Crystal record: Cd8TeSe6S (F-43m)

Cd8TeSe6S was modelled from CdSe (F-43m) by replacing 25% of the Se by S in an ordered pattern, then replacing 50% of the S by Te in an ordered pattern.

How was it computed?
VASP relaxed the cell in PBE, with PBE PAW potentials (S, Se, Cd, Te), a 450 eV cutoff, Gaussian smearing of 0.02 eV. That geometry also served for GLLB-SC (GPAW). A copy was also relaxed with the machine-learned potential PET-OMat-S+D3(BJ).

Computing times, on virtual CPUs of a shared server
Method | k-points | One run
PBE (VASP) | 4×4×4 | not given
GLLB-SC (GPAW) | 4×4×4 | 96 s on 8 CPUs
PET-OMat-S+D3(BJ) | n/a | under 1 s on 1 CPU
One run is the wall time to compute the 16-atom cell from scratch, at fixed geometry with those k-points, plus any analysis of its bands, orbitals and charges, which differs between methods.

Spin-orbit coupling is left out of the properties listed below, though the crystal holds Te. The formation energy's elemental references include the S8 molecule.

Where are the atoms?
The crystal is cubic, F-43m (No. 216), with a = 12.442 Å. Its sites are Te 4c (1/4, 1/4, 1/4); S 4d (1/4, 1/4, 3/4); Se 24f (0, 0, 0.2484); Cd 16e (0.1201, 0.1201, 0.3799), 16e (0.1285, 0.1285, 0.8715).

What does the calculation predict?
Property | Method and value
Band gap (eV) | PBE gives 0.37, GLLB-SC gives 1.12
Formation energy (eV/atom) | PBE gives −0.591, PET-OMat-S+D3(BJ) gives −0.531
Volume per atom (Å³) | PBE gives 30.10, PET-OMat-S+D3(BJ) gives 28.96
Bulk modulus (GPa) | PET-OMat-S+D3(BJ) gives 49
Harmonic-mean electron mass (m_e) | PBE gives 0.050

In PBE the gap is direct in this ordered cell; the valence edge is mainly Se p and Te p; the conduction edge is mainly Cd s and Se s.

What is known of its stability?
At 0 K, PET-OMat-S+D3(BJ) finds no imaginary vibration at the zone centre. Its PBE energy of mixing from Cd4Se3S and Cd4TeSe3 in the P-43m structure is +5 meV/atom.